Relaxed structures: TaNbC2

In TaNbC2, a fraction x of the Ta atoms was replaced by V. Every composition used one cell of 12 atoms with 3 of these sites, and the atoms and the lattice relaxed.

Ta2VNb3C6 (C2/m), relaxed in PBE (CP2K):
{"group": "C2/m", "cell": {"a": 13.702, "b": 3.143, "c": 6.27, "beta": 103.14}, "sites": [["C", "4i", 0.0016, 0, 0.7606], ["C", "4i", 0.1652, 0.5, 0.0788], ["C", "4i", 0.1674, 0.5, 0.588], ["Nb", "2d", 0, 0.5, 0.5], ["Nb", "4i", 0.1629, 0, 0.3292], ["Ta", "4i", 0.1633, 0, 0.8342], ["V", "2b", 0, 0.5, 0]]}

TaV2Nb3C6 (C2/m), relaxed in PBEsol (VASP):
{"group": "C2/m", "cell": {"a": 13.4, "b": 3.087, "c": 6.144, "beta": 103.02}, "sites": [["C", "4i", 0.0035, 0, 0.7533], ["C", "4i", 0.1669, 0.5, 0.5919], ["C", "4i", 0.1693, 0.5, 0.0734], ["Nb", "2d", 0, 0.5, 0.5], ["Nb", "4i", 0.1693, 0, 0.3288], ["Ta", "2b", 0, 0.5, 0], ["V", "4i", 0.17, 0, 0.8402]]}

TaV2Nb3C6 (C2/m), relaxed in PBE (CP2K):
{"group": "C2/m", "cell": {"a": 13.538, "b": 3.115, "c": 6.204, "beta": 102.96}, "sites": [["C", "4i", 0.0034, 0, 0.7555], ["C", "4i", 0.1668, 0.5, 0.5921], ["C", "4i", 0.1685, 0.5, 0.0729], ["Nb", "2d", 0, 0.5, 0.5], ["Nb", "4i", 0.1698, 0, 0.3288], ["Ta", "2b", 0, 0.5, 0], ["V", "4i", 0.1704, 0, 0.8409]]}

VNbC2 (C2/m), relaxed in PBE (CP2K):
{"group": "C2/m", "cell": {"a": 13.422, "b": 3.076, "c": 6.13, "beta": 103.28}, "sites": [["C", "4i", 0.0048, 0, 0.7637], ["C", "4i", 0.1663, 0.5, 0.0689], ["C", "4i", 0.1675, 0.5, 0.5921], ["Nb", "2d", 0, 0.5, 0.5], ["Nb", "4i", 0.1662, 0, 0.3226], ["V", "2b", 0, 0.5, 0], ["V", "4i", 0.1645, 0, 0.8389]]}
